Crystal record: TiAsF (F-43m)

TiAsF was built from ZrAsF (F-43m; itself made from CeO2 by substitution) by replacing Zr by Ti.

The geometry is from PBE (GPAW, 600 eV cutoff) under symmetry constraints. Single-point runs followed with the hybrid PBE0 (VASP). Values from the machine-learned potential SevenNet-0 follow a separate relaxation.

Computing times, on virtual CPUs of a shared server
Method | k-points | One run
PBE (GPAW) | 8×8×8 | 26 s on 1 CPU
PBE0 (VASP) | 4×4×4 | not given
SevenNet-0 | n/a | under 1 s on 1 CPU
One run is the wall time to compute the 3-atom cell from scratch, at fixed geometry with those k-points, plus any analysis of its bands, orbitals and charges, which differs between methods.

A machine-learned potential finds that this structure, once disturbed, distorts and gains at least 280 meV per atom. The PBE0 k-mesh misses a band edge, which was reached by a step of 0.13 eV along the PBE bands.

Cubic, F-43m (No. 216), with a = 5.883 Å
F 4d (1/4, 1/4, 3/4)
As 4c (1/4, 1/4, 1/4)
Ti 4a (0, 0, 0)

Ti has 4 As at 2.55 and 4 F at 2.55 Å.

Property | Method and value
Band gap (eV) | PBE gives 1.06, PBE0 gives 2.79
Formation energy (eV/atom) | PBE gives −1.193, SevenNet-0 gives −1.284
Volume per atom (Å³) | PBE gives 16.97, SevenNet-0 gives 15.40
Harmonic-mean electron mass (m_e) | PBE gives 2.419
Harmonic-mean hole mass (m_e) | PBE gives 0.58
Highest TO phonon at Γ (cm⁻¹) | PBE gives 238, SevenNet-0 gives 307

In PBE the gap is indirect; the valence edge is mainly F p and As p; the conduction edge is mainly Ti d.

At 0 K, PBE finds it unstable against strain.